Relaxed structures: AuSn2Sb2

In AuSn2Sb2 at 2 GPa, every Au atom was replaced by Ni, Cu or Ag. Each began in the structure of AuSn2Sb2, and the atoms and the lattice relaxed at 2 GPa within its symmetry.

AuSn2Sb2 (P-3m1), at 2 GPa, relaxed in PBE (Quantum ESPRESSO):
{"group": "P-3m1", "cell": {"a": 3.349, "c": 25.796}, "sites": [["Au", "2d", "1/3", "2/3", 0.4596], ["Sb", "2d", "1/3", "2/3", 0.053], ["Sb", "2d", "1/3", "2/3", 0.2652], ["Sn", "2d", "1/3", "2/3", 0.623], ["Sn", "2d", "1/3", "2/3", 0.843]]}

NiSn2Sb2 (P-3m1), at 2 GPa, relaxed in PBE (Quantum ESPRESSO):
{"group": "P-3m1", "cell": {"a": 3.357, "c": 24.218}, "sites": [["Ni", "2d", "1/3", "2/3", 0.4718], ["Sb", "2d", "1/3", "2/3", 0.0567], ["Sb", "2d", "1/3", "2/3", 0.2857], ["Sn", "2d", "1/3", "2/3", 0.5973], ["Sn", "2d", "1/3", "2/3", 0.8292]]}

CuSn2Sb2 (P-3m1), at 2 GPa, relaxed in PBE (Quantum ESPRESSO):
{"group": "P-3m1", "cell": {"a": 3.304, "c": 25.336}, "sites": [["Cu", "2d", "1/3", "2/3", 0.4696], ["Sb", "2d", "1/3", "2/3", 0.0602], ["Sb", "2d", "1/3", "2/3", 0.2802], ["Sn", "2d", "1/3", "2/3", 0.6074], ["Sn", "2d", "1/3", "2/3", 0.8316]]}

AgSn2Sb2 (P-3m1), at 2 GPa, relaxed in PBE (Quantum ESPRESSO):
{"group": "P-3m1", "cell": {"a": 3.3, "c": 26.377}, "sites": [["Ag", "2d", "1/3", "2/3", 0.4601], ["Sb", "2d", "1/3", "2/3", 0.0536], ["Sb", "2d", "1/3", "2/3", 0.2648], ["Sn", "2d", "1/3", "2/3", 0.6279], ["Sn", "2d", "1/3", "2/3", 0.8439]]}
